Relaxed structures: CaC2

Biaxial strain was applied to CaC2 in the (001) plane. Positive strain is tensile. The atoms and the rest of the lattice relaxed, so that the only stress is the imposed one.

CaC2 (I4/mmm), +1.5% biaxial strain in the (001) plane, relaxed in PBEsol (VASP):
{"group": "I4/mmm", "cell": {"a": 3.882, "c": 6.333}, "sites": [["C", "4e", 0, 0, 0.4004], ["Ca", "2a", 0, 0, 0]]}

CaC2 (I4/mmm), +1.5% biaxial strain in the (001) plane, relaxed in AM05 (Quantum ESPRESSO):
{"group": "I4/mmm", "cell": {"a": 3.902, "c": 6.346}, "sites": [["C", "4e", 0, 0, 0.4002], ["Ca", "2a", 0, 0, 0]]}

CaC2 (I4/mmm), +1.5% biaxial strain in the (001) plane, relaxed in optB88-vdW (CP2K):
{"group": "I4/mmm", "cell": {"a": 3.918, "c": 6.351}, "sites": [["C", "4e", 0, 0, 0.401], ["Ca", "2a", 0, 0, 0]]}

CaC2 (I4/mmm), +3% biaxial strain in the (001) plane, relaxed in PBEsol (VASP):
{"group": "I4/mmm", "cell": {"a": 3.94, "c": 6.32}, "sites": [["C", "4e", 0, 0, 0.4001], ["Ca", "2a", 0, 0, 0]]}

CaC2 (I4/mmm), +3% biaxial strain in the (001) plane, relaxed in AM05 (Quantum ESPRESSO):
{"group": "I4/mmm", "cell": {"a": 3.96, "c": 6.333}, "sites": [["C", "4e", 0, 0, 0.3999], ["Ca", "2a", 0, 0, 0]]}

CaC2 (I4/mmm), +3% biaxial strain in the (001) plane, relaxed in optB88-vdW (CP2K):
{"group": "I4/mmm", "cell": {"a": 3.976, "c": 6.338}, "sites": [["C", "4e", 0, 0, 0.4008], ["Ca", "2a", 0, 0, 0]]}

CaC2 (I4/mmm), +4.5% biaxial strain in the (001) plane, relaxed in PBEsol (VASP):
{"group": "I4/mmm", "cell": {"a": 3.997, "c": 6.307}, "sites": [["C", "4e", 0, 0, 0.3999], ["Ca", "2a", 0, 0, 0]]}

CaC2 (I4/mmm), +4.5% biaxial strain in the (001) plane, relaxed in AM05 (Quantum ESPRESSO):
{"group": "I4/mmm", "cell": {"a": 4.017, "c": 6.319}, "sites": [["C", "4e", 0, 0, 0.3997], ["Ca", "2a", 0, 0, 0]]}

CaC2 (I4/mmm), +4.5% biaxial strain in the (001) plane, relaxed in optB88-vdW (CP2K):
{"group": "I4/mmm", "cell": {"a": 4.034, "c": 6.325}, "sites": [["C", "4e", 0, 0, 0.4005], ["Ca", "2a", 0, 0, 0]]}

CaC2 (I4/mmm), +4.5% biaxial strain in the (001) plane, other dimensions held, relaxed in PBEsol (VASP):
{"group": "I4/mmm", "cell": {"a": 3.997, "c": 6.346}, "sites": [["C", "4e", 0, 0, 0.4005], ["Ca", "2a", 0, 0, 0]]}

CaC2 (I4/mmm), +4.5% biaxial strain in the (001) plane, other dimensions held, relaxed in AM05 (Quantum ESPRESSO):
{"group": "I4/mmm", "cell": {"a": 4.017, "c": 6.36}, "sites": [["C", "4e", 0, 0, 0.4003], ["Ca", "2a", 0, 0, 0]]}

CaC2 (I4/mmm), +4.5% biaxial strain in the (001) plane, other dimensions held, relaxed in optB88-vdW (CP2K):
{"group": "I4/mmm", "cell": {"a": 4.034, "c": 6.365}, "sites": [["C", "4e", 0, 0, 0.4011], ["Ca", "2a", 0, 0, 0]]}
